Relaxed structures: Mg2AlIn

In Mg2AlIn, one Al atom in 8 was replaced by Si, Zn or Sn. All runs used one cell of 32 atoms, in which the atoms and the lattice relaxed.

Si substituting for Al in Mg2AlIn (P2/m), 1 in 8, relaxed in PBEsol:
{"group": "C2/m", "cell": {"a": 12.044, "b": 12.787, "c": 8.761, "beta": 94.65}, "sites": [["Al", "2b", 0, 0.5, 0], ["Al", "4f", 0.25, 0.25, 0.5], ["Al", "4g", 0, 0.2494, 0], ["Al", "4i", 0.2494, 0, 0.4977], ["In", "8j", 0.1252, 0.1251, 0.7498], ["In", "8j", 0.1262, 0.3755, 0.7511], ["Mg", "2c", 0, 0, 0.5], ["Mg", "2d", 0, 0.5, 0.5], ["Mg", "4e", 0.25, 0.25, 0], ["Mg", "4h", 0, 0.25, 0.5], ["Mg", "4i", 0.2464, 0, 0.9981], ["Mg", "8j", 0.1222, 0.1242, 0.2462], ["Mg", "8j", 0.1248, 0.375, 0.2497], ["Si", "2a", 0, 0, 0]]}

Zn substituting for Al in Mg2AlIn (P2/m), 1 in 8, relaxed in PBEsol:
{"group": "C2/m", "cell": {"a": 12.059, "b": 12.808, "c": 8.744, "beta": 93.94}, "sites": [["Al", "2b", 0, 0.5, 0], ["Al", "4f", 0.25, 0.25, 0.5], ["Al", "4g", 0, 0.2533, 0], ["Al", "4i", 0.2492, 0, 0.4995], ["In", "8j", 0.1248, 0.125, 0.7506], ["In", "8j", 0.1258, 0.3753, 0.7496], ["Mg", "2c", 0, 0, 0.5], ["Mg", "2d", 0, 0.5, 0.5], ["Mg", "4e", 0.25, 0.25, 0], ["Mg", "4h", 0, 0.2498, 0.5], ["Mg", "4i", 0.2477, 0, 0.9995], ["Mg", "8j", 0.1233, 0.1246, 0.2472], ["Mg", "8j", 0.1253, 0.3753, 0.2505], ["Zn", "2a", 0, 0, 0]]}

Sn substituting for Al in Mg2AlIn (P2/m), 1 in 8, relaxed in PBEsol:
{"group": "C2/m", "cell": {"a": 12.117, "b": 12.851, "c": 8.824, "beta": 94.8}, "sites": [["Al", "2b", 0, 0.5, 0], ["Al", "4f", 0.25, 0.25, 0.5], ["Al", "4g", 0, 0.2581, 0], ["Al", "4i", 0.25, 0.5, 0.5027], ["In", "8j", 0.1263, 0.3757, 0.7504], ["In", "8j", 0.1284, 0.127, 0.7434], ["Mg", "2c", 0, 0, 0.5], ["Mg", "2d", 0, 0.5, 0.5], ["Mg", "4e", 0.25, 0.25, 0], ["Mg", "4h", 0, 0.2517, 0.5], ["Mg", "4i", 0.2469, 0.5, 0.0043], ["Mg", "8j", 0.1239, 0.3761, 0.2519], ["Mg", "8j", 0.124, 0.1284, 0.2526], ["Sn", "2a", 0, 0, 0]]}
